Relaxed structures: KLiSe

In KLiSe, every Li atom was replaced by Na, Cu or Au. Each began in the structure of KLiSe, and the atoms and the lattice relaxed within its symmetry.

KLiSe (P4/nmm), relaxed in r2SCAN (VASP):
{"group": "P4/nmm", "origin": 2, "cell": {"a": 4.494, "c": 7.215}, "sites": [["K", "2c", 0.25, 0.25, 0.661], ["Li", "2a", 0.25, 0.75, 0], ["Se", "2c", 0.25, 0.25, 0.1922]]}

KNaSe (P4/nmm), relaxed in r2SCAN (VASP):
{"group": "P4/nmm", "origin": 2, "cell": {"a": 4.733, "c": 7.716}, "sites": [["K", "2c", 0.25, 0.25, 0.6476], ["Na", "2a", 0.25, 0.75, 0], ["Se", "2c", 0.25, 0.25, 0.2192]]}

KNaSe (P4/nmm), relaxed in PBEsol (GPAW):
{"group": "P4/nmm", "origin": 2, "cell": {"a": 4.694, "c": 7.715}, "sites": [["K", "2c", 0.25, 0.25, 0.6462], ["Na", "2a", 0.25, 0.75, 0], ["Se", "2c", 0.25, 0.25, 0.2227]]}

KCuSe (P4/nmm), relaxed in r2SCAN (VASP):
{"group": "P4/nmm", "origin": 2, "cell": {"a": 4.297, "c": 7.422}, "sites": [["Cu", "2a", 0.25, 0.75, 0], ["K", "2c", 0.25, 0.25, 0.6639], ["Se", "2c", 0.25, 0.25, 0.1871]]}

KCuSe (P4/nmm), relaxed in PBEsol (GPAW):
{"group": "P4/nmm", "origin": 2, "cell": {"a": 4.231, "c": 7.421}, "sites": [["Cu", "2a", 0.25, 0.75, 0], ["K", "2c", 0.25, 0.25, 0.6642], ["Se", "2c", 0.25, 0.25, 0.1871]]}

KAuSe (P4/nmm), unstable to distortion according to a learned potential, relaxed in PBEsol (GPAW):
{"group": "P4/nmm", "origin": 2, "cell": {"a": 4.426, "c": 7.682}, "sites": [["Au", "2a", 0.25, 0.75, 0], ["K", "2c", 0.25, 0.25, 0.667], ["Se", "2c", 0.25, 0.25, 0.2171]]}
